Computed properties of Rh5Cu (C2/m)

The starting structure is a calculated one from the Alexandria database (agm005546601).

We optimised the atoms and lattice with plane-wave r2SCAN in our DFT code, keeping the symmetry. We then ran the hybrid HSE06 (our DFT code) on the result. For comparison we relaxed it with PBEsol (our DFT code) and the machine-learned potential MACE-MPA-0.

Computing times, on virtual CPUs of a shared AMD EPYC server
Method | k-points | One run
r2SCAN (our DFT code) | 11×11×8 | 2 min on 1 CPU
r2SCAN (VASP) | 11×11×8 | not given
PBEsol (our DFT code) | 11×11×8 | 74 s on 1 CPU
r2SCAN (our DFT code, second run) | 11×11×8 | 74 s on 1 CPU
HSE06 (our DFT code) | 10×10×8 | 3 min on 8 CPUs
MACE-MPA-0 | n/a | under 1 s on 1 CPU
One run is the wall time to compute the 6-atom cell from scratch, at fixed geometry with those k-points, plus any analysis of its bands, orbitals and charges, which differs between methods.

HSE06 tends to make a metal's bands too wide and its moments too large, so a GGA is often nearer to measurement. The density of states is a broadened average over interpolated bands, and can be 20% or more from the value at the Fermi level itself.

The crystal is monoclinic (C2/m). Its primitive cell in POSCAR format:
Rh5Cu
1.0
4.2126 -1.8877 0
4.2126 1.8877 0
-1.7053 0 5.0717
Cu Rh
1 5
Direct
0 0 0.5
0 0 0
0.3324 0.3324 0.1667
0.6676 0.6676 0.8333
0.3328 0.3328 0.6649
0.6672 0.6672 0.3352

At 0 K, PBEsol finds no imaginary vibration at the zone centre. In r2SCAN it is unstable against its elements.

Property | r2SCAN | HSE06 | PBEsol | MACE-MPA-0
Formation energy (eV/atom) | 0.055 | n/a | 0.066 | 0.040
Volume per atom (Å³) | 13.44 | n/a | 13.24 | 13.81
Bulk modulus (GPa) | n/a | n/a | 269 | 248
Density of states at E_F (states/eV per atom) | 1.51 | 0.99 | 1.57 | n/a
Shear modulus (GPa) | n/a | n/a | 127 | 112
Debye temperature from elasticity (K) | n/a | n/a | 456 | 430
Highest phonon at Γ (cm⁻¹) | n/a | n/a | 238 | 205

It has no band gap in r2SCAN, and the states at the Fermi level are mainly Rh d. It has none in HSE06 either.